Crystal record: HfMoSe2Te2 (P-6m2)

This crystal was derived from WMoSe2Te2 (P-6m2; itself made from MoTe2 by substitution) by replacing W by Hf.

We optimised the atoms and lattice with plane-wave rev-vdW-DF2 in VASP, keeping the symmetry.

Computing times, on virtual CPUs of a shared server
Method | k-points | One run
rev-vdW-DF2 (VASP) | 12×12×3 | 3.3 min on 1 CPU
One run is the wall time to compute the 6-atom cell from scratch, at fixed geometry with those k-points, plus any analysis of its bands, orbitals and charges, which differs between methods.

The crystal is hexagonal (P-6m2). Its primitive cell in fractional coordinates:
a, b, c = 3.597, 3.597, 13.323 Å; α, β, γ = 90°, 90°, 120°
Se 0.3333 0.6667 0.873
Se 0.3333 0.6667 0.127
Mo 0.3333 0.6667 0.5
Te 0 0 0.3657
Te 0 0 0.6343
Hf 0 0 0

Hf has 6 Se at 2.68 Å.

Property | rev-vdW-DF2
Formation energy (eV/atom) | −0.712
Volume per atom (Å³) | 24.87

It has no band gap in rev-vdW-DF2.